Tetragonal Li2Cr2CS from first principles

This crystal was derived from Li2Fe2CS (P4mm; itself made from LiFeP by substitution) by replacing Fe by Cr.

Method
The geometry is from PBEsol (VASP, 520 eV cutoff) under symmetry constraints. Values from the machine-learned potential MACE-MPA-0 follow a separate relaxation.

Computing times, on virtual CPUs of a shared server
Method | k-points | One run
PBEsol (VASP) | 10×10×6 | 2.7 min on 1 CPU
MACE-MPA-0 | n/a | under 1 s on 1 CPU
One run is the wall time to compute the 6-atom cell from scratch, at fixed geometry with those k-points, plus any analysis of its bands, orbitals and charges, which differs between methods.

The formation energy's elemental references include diamond-cubic C and the S8 molecule. The density of states is a broadened average over interpolated bands, and can be 20% or more from the value at the Fermi level itself. The spins were started parallel, and another order may lie lower.

Properties
Property | PBEsol | MACE-MPA-0
Formation energy (eV/atom) | −0.276 | −0.266
Spin moment per atom (μB) | 0.08 | n/a
Volume per atom (Å³) | 11.70 | 12.87
Bulk modulus (GPa) | n/a | 54
Density of states at E_F (states/eV per atom) | 0.74 | n/a

It has no band gap in PBEsol, and the states at the Fermi level are mainly Cr d.

Stability
At 0 K, MACE-MPA-0 finds it unstable, with imaginary vibration in a supercell of 48 atoms (down to 77i cm⁻¹).

Structure
The crystal is tetragonal (P4mm). Its primitive cell in fractional coordinates:
a, b, c = 3.51, 3.51, 5.698 Å; α, β, γ = 90°, 90°, 90°
Li 0 0 0.6341
Li 0.5 0.5 0.3835
C 0.5 0.5 0.8104
S 0 0 0.2267
Cr 0 0.5 0.9726
Cr 0.5 0 0.9726